Relaxed structures: Y2ScInN4

One point defect at a time was put into Y2ScInN4: Y vacancy (site 1 of 2); In vacancy. The perfect cell has 32 atoms. Its lattice was held, and the atoms relaxed.

A neutral Y vacancy (site 1 of 2) in Y2ScInN4 (R3m), 32-atom cell, spin-polarized, relaxed in PBEsol (VASP):
{"group": "R3m", "cell": {"a": 6.704, "c": 32.232}, "sites": [["In", "3a", 0, 0, 0.2462], ["In", "9b", 0.1709, 0.3417, 0.5836], ["N", "3a", 0, 0, 0.1287], ["N", "3a", 0, 0, 0.3744], ["N", "3a", 0, 0, 0.6226], ["N", "3a", 0, 0, 0.872], ["N", "9b", 0.004, 0.502, 0.1303], ["N", "9b", 0.0211, 0.5106, 0.3785], ["N", "9b", 0.1671, 0.3341, 0.2049], ["N", "9b", 0.174, 0.348, 0.9527], ["Sc", "3a", 0, 0, 0.5022], ["Sc", "9b", 0.1671, 0.3343, 0.8358], ["Y", "3a", 0, 0, 0.754], ["Y", "9b", 0.0046, 0.5023, 0.7504], ["Y", "9b", 0.1674, 0.3348, 0.3311]]}

A neutral In vacancy in Y2ScInN4 (R3m), 32-atom cell, spin-polarized, relaxed in PBEsol (VASP):
{"group": "R3m", "cell": {"a": 6.704, "c": 32.232}, "sites": [["In", "9b", 0.1672, 0.3345, 0.0811], ["N", "3a", 0, 0, 0.1213], ["N", "3a", 0, 0, 0.3729], ["N", "3a", 0, 0, 0.6299], ["N", "3a", 0, 0, 0.8745], ["N", "9b", 0.0005, 0.5002, 0.6283], ["N", "9b", 0.0018, 0.5009, 0.876], ["N", "9b", 0.0153, 0.5077, 0.1248], ["N", "9b", 0.1734, 0.3468, 0.703], ["Sc", "3a", 0, 0, 0.002], ["Sc", "9b", 0.1726, 0.3452, 0.3386], ["Y", "3a", 0, 0, 0.2533], ["Y", "3a", 0, 0, 0.4993], ["Y", "9b", 0.0057, 0.5029, 0.4949], ["Y", "9b", 0.167, 0.3341, 0.5861]]}
